Trigonal PtGeSb2Te5 from first principles

The starting structure is that of Ge2Sb2Te5 (P-3m1), with 1/2 of the Ge replaced by Pt in one ordered arrangement.

How was it computed?
rev-vdW-DF2: plane-wave DFT (VASP), gave the structure

Computing times, on virtual CPUs of a shared server
Method | k-points | One run
rev-vdW-DF2 (VASP) | 9×9×2 | not given
r2SCAN (GPAW) | 9×9×2 | 2.2 min on 8 CPUs
One run is the wall time to compute the 9-atom cell from scratch, at fixed geometry with those k-points, plus any analysis of its bands, orbitals and charges, which differs between methods.

The density of states is a broadened average over interpolated bands, and can be 20% or more from the value at the Fermi level itself. A review of the runs doubts the density of states, as the k-mesh, or the interpolation on it, may be too coarse.

What does the calculation predict?
Method | Formation energy (eV/atom) | Density of states within 0.4 eV of E_F (states/eV per atom)
rev-vdW-DF2 | −0.100 | 0.56

Where are the atoms?
The crystal is trigonal (P3m1). Its primitive cell in fractional coordinates:
a, b, c = 4.167, 4.167, 16.842 Å; α, β, γ = 90°, 90°, 120°
Ge 0.6667 0.3333 0.9053
Sb 0 0 0.3116
Sb 0 0 0.6798
Te 0 0 0.0186
Te 0.6667 0.3333 0.183
Te 0.3333 0.6667 0.8091
Te 0.3333 0.6667 0.4197
Te 0.6667 0.3333 0.5717
Pt 0.3333 0.6667 0.1011